Trigonal Al6SbAs5 from first principles

Al6SbAs5 was derived from AlSb (P63mc) by replacing 83.3% of the Sb by As in an ordered pattern.

Method
The geometry is from PBEsol (VASP, 370 eV cutoff) under symmetry constraints. Single-point runs followed with the hybrid PBE0@PBE (GPAW).

Structure
The crystal is trigonal (P31m). Its primitive cell in POSCAR format:
Al6SbAs5
1.0
0 -6.6807 0
6.0946 0 3.5187
-6.0946 0 3.5187
Al As Sb
6 5 1
Direct
0.494 0.3525 0.0192
0.494 0.6475 0.6667
0.494 0 0.3142
0.0231 0 0.6667
0.9965 0.3333 0.3333
0.9965 0.6667 0
0.1244 0.3391 0.0057
0.1244 0.6609 0.6667
0.1244 0 0.3276
0.6259 0.3333 0.3333
0.6259 0.6667 0
0.6264 0 0.6667

Stability
At 0 K, PBEsol finds no imaginary vibration at the zone centre. Its PBEsol energy of mixing from AlSb and AlAs in the P63mc structure is +11 meV/atom.

Properties
Property | Method and value
Band gap (eV) | PBEsol gives 1.30, PBE0@PBE gives 2.75
Formation energy (eV/atom) | PBEsol gives −0.365
Volume per atom (Å³) | PBEsol gives 23.88
Mean static permittivity | PBEsol gives 12.0
Bulk modulus (GPa) | PBEsol gives 69
Harmonic-mean electron mass (m_e) | PBEsol gives 0.143
Harmonic-mean hole mass (m_e) | PBEsol gives 0.26
Mean electronic permittivity | PBEsol gives 10.05
Shear modulus (GPa) | PBEsol gives 36

In PBEsol the gap is direct in this ordered cell; the valence edge is mainly As p and Sb p; the conduction edge is mainly Al s and As s.

Computing times, on virtual CPUs of a shared server
Method | k-points | One run
PBEsol (VASP) | 4×4×4 | not given
PBE0@PBE (GPAW) | 2×2×2 | 71 s on 2 CPUs
One run is the wall time to compute the 12-atom cell from scratch, at fixed geometry with those k-points, plus any analysis of its bands, orbitals and charges, which differs between methods.